Relaxed structures: Ga4B3N7

In Ga4B3N7, every B atom was replaced by Y or In. Each began in the structure of Ga4B3N7, and the atoms and the lattice relaxed within its symmetry.

Ga4B3N7 (R3m), relaxed in PBE0:
{"group": "R3m", "cell": {"a": 2.931, "c": 50.599}, "sites": [["B", "3a", 0, 0, 0.0232], ["B", "3a", 0, 0, 0.1568], ["B", "3a", 0, 0, 0.4498], ["Ga", "3a", 0, 0, 0.3083], ["Ga", "3a", 0, 0, 0.5884], ["Ga", "3a", 0, 0, 0.735], ["Ga", "3a", 0, 0, 0.8685], ["N", "3a", 0, 0, 0.0528], ["N", "3a", 0, 0, 0.1863], ["N", "3a", 0, 0, 0.3464], ["N", "3a", 0, 0, 0.4797], ["N", "3a", 0, 0, 0.6258], ["N", "3a", 0, 0, 0.773], ["N", "3a", 0, 0, 0.9059]]}

Ga4Y3N7 (R3m), relaxed in HSE06:
{"group": "R3m", "cell": {"a": 3.4, "c": 59.359}, "sites": [["Ga", "3a", 0, 0, 0.1187], ["Ga", "3a", 0, 0, 0.2697], ["Ga", "3a", 0, 0, 0.4095], ["Ga", "3a", 0, 0, 0.7001], ["N", "3a", 0, 0, 0.0859], ["N", "3a", 0, 0, 0.2372], ["N", "3a", 0, 0, 0.3767], ["N", "3a", 0, 0, 0.5168], ["N", "3a", 0, 0, 0.6675], ["N", "3a", 0, 0, 0.7957], ["N", "3a", 0, 0, 0.9469], ["Y", "3a", 0, 0, 0.5552], ["Y", "3a", 0, 0, 0.8344], ["Y", "3a", 0, 0, 0.9857]]}

Ga4Y3N7 (R3m), relaxed in PBEsol:
{"group": "R3m", "cell": {"a": 3.388, "c": 59.309}, "sites": [["Ga", "3a", 0, 0, 0.2999], ["Ga", "3a", 0, 0, 0.5904], ["Ga", "3a", 0, 0, 0.7302], ["Ga", "3a", 0, 0, 0.8812], ["N", "3a", 0, 0, 0.0531], ["N", "3a", 0, 0, 0.2043], ["N", "3a", 0, 0, 0.3325], ["N", "3a", 0, 0, 0.4832], ["N", "3a", 0, 0, 0.6233], ["N", "3a", 0, 0, 0.7628], ["N", "3a", 0, 0, 0.914], ["Y", "3a", 0, 0, 0.0145], ["Y", "3a", 0, 0, 0.1657], ["Y", "3a", 0, 0, 0.445]]}

Ga4Y3N7 (R3m), relaxed in r2SCAN:
{"group": "R3m", "cell": {"a": 3.401, "c": 59.482}, "sites": [["Ga", "3a", 0, 0, 0.1186], ["Ga", "3a", 0, 0, 0.2698], ["Ga", "3a", 0, 0, 0.4095], ["Ga", "3a", 0, 0, 0.7002], ["N", "3a", 0, 0, 0.0858], ["N", "3a", 0, 0, 0.2373], ["N", "3a", 0, 0, 0.3768], ["N", "3a", 0, 0, 0.5167], ["N", "3a", 0, 0, 0.6677], ["N", "3a", 0, 0, 0.7954], ["N", "3a", 0, 0, 0.9469], ["Y", "3a", 0, 0, 0.5552], ["Y", "3a", 0, 0, 0.8342], ["Y", "3a", 0, 0, 0.9857]]}

Ga4In3N7 (R3m), relaxed in HSE06:
{"group": "R3m", "cell": {"a": 3.324, "c": 57.468}, "sites": [["Ga", "3a", 0, 0, 0.121], ["Ga", "3a", 0, 0, 0.2692], ["Ga", "3a", 0, 0, 0.4099], ["Ga", "3a", 0, 0, 0.6988], ["In", "3a", 0, 0, 0.5545], ["In", "3a", 0, 0, 0.8359], ["In", "3a", 0, 0, 0.9841], ["N", "3a", 0, 0, 0.0872], ["N", "3a", 0, 0, 0.2358], ["N", "3a", 0, 0, 0.3761], ["N", "3a", 0, 0, 0.5174], ["N", "3a", 0, 0, 0.6654], ["N", "3a", 0, 0, 0.7983], ["N", "3a", 0, 0, 0.9465]]}

Ga4In3N7 (R3m), relaxed in r2SCAN:
{"group": "R3m", "cell": {"a": 3.327, "c": 57.602}, "sites": [["Ga", "3a", 0, 0, 0.3011], ["Ga", "3a", 0, 0, 0.5902], ["Ga", "3a", 0, 0, 0.7307], ["Ga", "3a", 0, 0, 0.8792], ["In", "3a", 0, 0, 0.0158], ["In", "3a", 0, 0, 0.1642], ["In", "3a", 0, 0, 0.4455], ["N", "3a", 0, 0, 0.0535], ["N", "3a", 0, 0, 0.202], ["N", "3a", 0, 0, 0.3344], ["N", "3a", 0, 0, 0.4826], ["N", "3a", 0, 0, 0.6239], ["N", "3a", 0, 0, 0.764], ["N", "3a", 0, 0, 0.9129]]}

Ga4In3N7 (R3m), relaxed in PBE0:
{"group": "R3m", "cell": {"a": 3.323, "c": 57.447}, "sites": [["Ga", "3a", 0, 0, 0.121], ["Ga", "3a", 0, 0, 0.2692], ["Ga", "3a", 0, 0, 0.4099], ["Ga", "3a", 0, 0, 0.6988], ["In", "3a", 0, 0, 0.5545], ["In", "3a", 0, 0, 0.8359], ["In", "3a", 0, 0, 0.9841], ["N", "3a", 0, 0, 0.0872], ["N", "3a", 0, 0, 0.2358], ["N", "3a", 0, 0, 0.3761], ["N", "3a", 0, 0, 0.5174], ["N", "3a", 0, 0, 0.6654], ["N", "3a", 0, 0, 0.7983], ["N", "3a", 0, 0, 0.9465]]}
